Relaxed structures: In5Ga3

In In5Ga3, every In atom was replaced by Cd or Pb. Each began in the structure of In5Ga3, and the atoms and the lattice relaxed within its symmetry.

In5Ga3 (Pmmm), unstable to distortion according to a learned potential, relaxed in PBE (SIESTA):
{"group": "Pmmm", "cell": {"a": 3.371, "b": 4.259, "c": 13.693}, "sites": [["Ga", "1c", 0, 0, 0.5], ["Ga", "2q", 0, 0, 0.2638], ["In", "1a", 0, 0, 0], ["In", "2t", 0.5, 0.5, 0.1411], ["In", "2t", 0.5, 0.5, 0.3817]]}

Cd5Ga3 (Pmmm), relaxed in PBE (SIESTA):
{"group": "Pmmm", "cell": {"a": 3.254, "b": 4.263, "c": 12.513}, "sites": [["Cd", "1a", 0, 0, 0], ["Cd", "2t", 0.5, 0.5, 0.1284], ["Cd", "2t", 0.5, 0.5, 0.3764], ["Ga", "1c", 0, 0, 0.5], ["Ga", "2q", 0, 0, 0.2558]]}

Pb5Ga3 (Pmmm), unstable to distortion according to a learned potential, relaxed in PBE (SIESTA):
{"group": "Pmmm", "cell": {"a": 3.494, "b": 4.526, "c": 14.309}, "sites": [["Ga", "1c", 0, 0, 0.5], ["Ga", "2q", 0, 0, 0.2663], ["Pb", "1a", 0, 0, 0], ["Pb", "2t", 0.5, 0.5, 0.1414], ["Pb", "2t", 0.5, 0.5, 0.3803]]}

Cd5Ga3 (Pmmm), held on the lattice of In5Ga3, relaxed in PBEsol (VASP):
{"group": "Pmmm", "cell": {"a": 3.285, "b": 4.186, "c": 13.198}, "sites": [["Cd", "1a", 0, 0, 0], ["Cd", "2t", 0.5, 0.5, 0.1331], ["Cd", "2t", 0.5, 0.5, 0.3776], ["Ga", "1c", 0, 0, 0.5], ["Ga", "2q", 0, 0, 0.2591]]}

Cd5Ga3 (Pmmm), held on the lattice of In5Ga3, relaxed in PBE (SIESTA):
{"group": "Pmmm", "cell": {"a": 3.37, "b": 4.261, "c": 13.686}, "sites": [["Cd", "1a", 0, 0, 0], ["Cd", "2t", 0.5, 0.5, 0.1298], ["Cd", "2t", 0.5, 0.5, 0.3756], ["Ga", "1c", 0, 0, 0.5], ["Ga", "2q", 0, 0, 0.2538]]}
